Crystal record: BaSrY2Se6 (Cm)

BaSrY2Se6 was derived from BaScTe3 (C2/m) by replacing 50% of the Ba by Sr in an ordered pattern, then replacing Te by Se, then replacing Sc by Y.

We optimised the atoms and lattice with plane-wave r2SCAN in our DFT code, keeping the symmetry. We then ran the hybrid HSE06 (VASP) on the result. For comparison we relaxed it with PBEsol (our DFT code).

Computing times, on virtual CPUs of a shared Intel Xeon server
Method | k-points | One run
r2SCAN (our DFT code) | 5×5×4 | 3.1 min on 2 CPUs
PBEsol (our DFT code) | 5×5×4 | 3.6 min on 1 CPU
TASK (VASP) | 5×5×4 | not given
HSE06 (VASP) | 3×3×2 | not given
HSE12+SOC (our DFT code) | 3×3×2 | 9.1 min on 6 CPUs
One run is the wall time to compute the 10-atom cell from scratch, at fixed geometry with those k-points, plus any analysis of its bands, orbitals and charges, which differs between methods.

Property | Method and value
Band gap (eV) | r2SCAN gives 2.31, HSE06 gives 2.87, PBEsol gives 1.87
Formation energy (eV/atom) | r2SCAN gives −1.971, PBEsol gives −1.703
Volume per atom (Å³) | r2SCAN gives 32.76, PBEsol gives 31.12
Mean static permittivity | r2SCAN gives 12.4, PBEsol gives 14.7
Bulk modulus (GPa) | PBEsol gives 30
Harmonic-mean electron mass (m_e) | r2SCAN gives 1.498

In r2SCAN the gap is indirect; the valence edge is mainly Se p.

At 0 K, r2SCAN finds no imaginary vibration at the zone centre, though the machine-learned potential MACE-MPA-0+D3(BJ) finds a vibration that is very soft or unstable.

Monoclinic, Cm (No. 8), with a = 15.321 Å, b = 5.601 Å, c = 7.955 Å, β = 106.3°
Y 2a (0.6523, 0, 0.895), 2a (0.3495, 0, 0.108)
Se 2a (0.8428, 0, 0.051), 2a (0.1605, 0, 0.948), 2a (0.6598, 0, 0.561), 2a (0.3468, 0, 0.449), 2a (0.5410, 0, 0.148), 2a (0.4547, 0, 0.832)
Sr 2a (0.8659, 0, 0.661)
Ba 2a (0.1267, 0, 0.349)